Relaxed structures: Ge3Si

Films of Ge3Si with (100) faces were cut to different thicknesses. Hydrogen caps every broken bond. Indices refer to the conventional cell of the ordered crystal (P-4m2). On the cubic axes of the simpler crystal in which Si and Ge aren't told apart, (100) is of the type {110}. The in-plane lattice was held at the bulk's, and all atoms relaxed.

The (100) surface of Ge3Si (P-4m2), 5.9 Å film, hydrogen-capped, relaxed in PBEsol (GPAW):
20
Lattice="3.9763 0 0 0 11.2211 0 0 0 19.5351" pbc="T T F"
H 0 3.649 6.527
H 1.988 6.177 6.518
H 1.988 0.493 6.603
H 0 9.361 6.555
Si 1.988 1.394 7.815
Ge 0 2.736 7.797
Ge 1.988 7.057 7.811
Ge 0 8.456 7.832
Ge 1.988 0.007 9.768
Ge 0 4.179 9.768
Ge 1.988 5.602 9.768
Si 0 9.858 9.768
Si 1.988 1.394 11.72
Ge 0 2.736 11.738
Ge 1.988 7.057 11.724
Ge 0 8.456 11.703
H 1.988 0.493 12.932
H 0 3.649 13.008
H 1.988 6.177 13.018
H 0 9.361 12.98

The (100) surface of Ge3Si (P-4m2), 9.9 Å film, hydrogen-capped, relaxed in PBEsol (GPAW):
28
Lattice="3.9763 0 0 0 11.2211 0 0 0 23.5001" pbc="T T F"
H 0 3.606 6.502
H 1.988 6.212 6.492
H 1.988 0.458 6.621
H 0 9.402 6.574
Si 1.988 1.371 7.825
Ge 0 2.712 7.788
Ge 1.988 7.079 7.796
Ge 0 8.477 7.837
Ge 0 4.182 9.744
Ge 1.988 5.608 9.745
Ge 1.988 0.002 9.795
Si 0 9.85 9.796
Si 1.988 1.399 11.75
Ge 0 2.768 11.75
Ge 1.988 7.019 11.75
Ge 0 8.455 11.75
Ge 1.988 0.002 13.705
Si 0 9.85 13.704
Ge 0 4.182 13.756
Ge 1.988 5.608 13.755
Si 1.988 1.371 15.675
Ge 0 2.712 15.712
Ge 1.988 7.079 15.704
Ge 0 8.477 15.663
H 1.988 0.458 16.879
H 0 9.402 16.926
H 0 3.606 16.998
H 1.988 6.212 17.008

The (100) surface of Ge3Si (P-4m2), 13.9 Å film, hydrogen-capped, relaxed in PBEsol (GPAW):
36
Lattice="3.9763 0 0 0 11.2211 0 0 0 27.465" pbc="T T F"
H 0 3.601 6.49
H 1.988 6.219 6.479
H 1.988 0.452 6.624
H 0 9.406 6.578
Si 1.988 1.37 7.823
Ge 0 2.711 7.778
Ge 1.988 7.079 7.787
Ge 0 8.476 7.838
Ge 0 4.179 9.736
Ge 1.988 5.607 9.736
Ge 1.988 0.002 9.795
Si 0 9.852 9.796
Ge 0 2.758 11.74
Ge 1.988 7.03 11.736
Si 1.988 1.389 11.758
Ge 0 8.465 11.756
Ge 1.988 0.001 13.733
Ge 0 4.188 13.733
Ge 1.988 5.612 13.733
Si 0 9.842 13.733
Si 1.988 1.389 15.707
Ge 0 2.758 15.725
Ge 1.988 7.03 15.729
Ge 0 8.465 15.709
Ge 1.988 0.002 17.67
Ge 0 4.179 17.729
Ge 1.988 5.607 17.729
Si 0 9.852 17.669
Si 1.988 1.37 19.642
Ge 0 8.476 19.627
Ge 0 2.711 19.687
Ge 1.988 7.079 19.678
H 1.988 0.452 20.841
H 0 9.406 20.887
H 0 3.601 20.975
H 1.988 6.219 20.986
